SiGeBi2 (Cm)

SiGeBi2 was built from GeAs (R-3m) by replacing 50% of the Ge by Si in an ordered pattern, then replacing As by Bi.

Method
r2SCAN+D3(BJ): meta-GGA DFT (our DFT code), gave the structure
HSE06+D3(BJ): hybrid DFT (our DFT code), relaxed for itself
rVV10: plane-wave DFT (our DFT code), relaxed for itself

Computing times, on virtual CPUs of a shared AMD EPYC server
Method | k-points | One run
r2SCAN+D3(BJ) (our DFT code) | 6×6×4 | 87 s on 2 CPUs
rVV10 (our DFT code) | 6×6×4 | 2 min on 1 CPU
rSCAN (VASP) | 6×6×4 | not given
HSE06+D3(BJ) (our DFT code) | 6×6×4 | 2.1 min on 8 CPUs
One run is the wall time to compute the 12-atom cell from scratch, at fixed geometry with those k-points, plus any analysis of its bands, orbitals and charges, which differs between methods.

HSE06+D3(BJ) (our DFT code): In tests on layered crystals, this functional made a layer's own lattice about 1% too small, and put the layers about 3% too close. HSE06+D3(BJ) tends to make a metal's bands too wide and its moments too large, so a GGA is often nearer to measurement. The density of states is a broadened average over interpolated bands, and can be 20% or more from the value at the Fermi level itself.

Properties
Property | Method and value
Formation energy (eV/atom) | r2SCAN+D3(BJ) gives 0.213, HSE06+D3(BJ) gives 0.242, rVV10 gives 0.219
Volume per atom (Å³) | r2SCAN+D3(BJ) gives 30.80, HSE06+D3(BJ) gives 29.05, rVV10 gives 32.18
Bulk modulus (GPa) | rVV10 gives 32
Density of states within 0.4 eV of E_F (states/eV per atom) | r2SCAN+D3(BJ) gives 0.07, HSE06+D3(BJ) gives 0.06, rVV10 gives 0.17

It has no band gap in r2SCAN+D3(BJ). It has none in HSE06+D3(BJ) either. VdW-DF2 in the program VASP disagrees on the volume per atom, giving 35.62 Å³.

Stability
At 0 K, r2SCAN+D3(BJ) finds no imaginary vibration at the zone centre. In r2SCAN+D3(BJ) it is unstable against its elements.

Structure
{"space_group": "Cm (No. 8)", "abc_angstrom": [7.231, 12.525, 8.511], "angles": [90, 106.43, 90], "sites": [["Ge", "4b", 0.0475, 0.3334, 0.1421], ["Si", "2a", 0.0491, 0, 0.1477], ["Ge", "2a", 0.9526, 0, 0.8586], ["Si", "4b", 0.4511, 0.1667, 0.853], ["Bi", "4b", 0.232, 0.3316, 0.7013], ["Bi", "2a", 0.2374, 0, 0.7018], ["Bi", "2a", 0.7701, 0, 0.2999], ["Bi", "4b", 0.2647, 0.1649, 0.2995]]}